Orthorhombic PdNiAg2 from first principles

The starting structure is that of NiZn (P4/mmm), with half of the Ni replaced by Pd and Zn replaced by Ag in one ordered arrangement.

Structure relaxed by PBE in the program VASP. Relaxed separately: the machine-learned potential PET-OMat-S.

Computing times, on virtual CPUs of a shared server
Method | k-points | One run
PBE (VASP) | 13×9×7 | 4.6 min on 1 CPU
PET-OMat-S | n/a | under 1 s on 1 CPU
One run is the wall time to compute the 4-atom cell from scratch, at fixed geometry with those k-points, plus any analysis of its bands, orbitals and charges, which differs between methods.

The density of states is a broadened average over interpolated bands, and can be 20% or more from the value at the Fermi level itself. The orbitals' densities at the program's own Fermi level add up to more than the PBE density of states. Two such values in three are over 10% too low, and some by half. The Fermi velocity is from interpolated bands, which at times puts it 10 to 20% too low. Bulk PdNiAg2 was computed with parallel spins. At its relaxed geometry under PBE, the lower of two antiparallel starts ends within 15 meV per magnetic atom, so the true order is left open.

data_PdNiAg2
_symmetry_space_group_name_H-M 'Pmmm'
_symmetry_Int_Tables_number 47
_cell_length_a 2.8
_cell_length_b 3.939
_cell_length_c 5.592
_cell_angle_alpha 90
_cell_angle_beta 90
_cell_angle_gamma 90
loop_
_atom_site_label
_atom_site_fract_x
_atom_site_fract_y
_atom_site_fract_z
Ni1 0 0 0
Pd1 0 0 0.5
Ag1 0.5 0.5 0.2419

Property | PBE | PET-OMat-S
Formation energy (eV/atom) | 0.133 | 0.122
Spin moment per atom (μB) | 0.11 | n/a
Volume per atom (Å³) | 15.42 | 15.34
Bulk modulus (GPa) | 126 | 127
Density of states at E_F (states/eV per atom) | 0.95 | n/a
Shear modulus (GPa) | 37 | 38
Debye temperature from elasticity (K) | 258 | 259
Highest phonon at Γ (cm⁻¹) | 199 | 200
Mean Fermi velocity (10⁵ m/s) | 3.1 | n/a

It has no band gap in PBE, and the states at the Fermi level are mainly Ni d.

At 0 K, PBE finds no imaginary vibration at the zone centre, though PET-OMat-S finds a vibration that is very soft or unstable. In PBE it is unstable against its elements.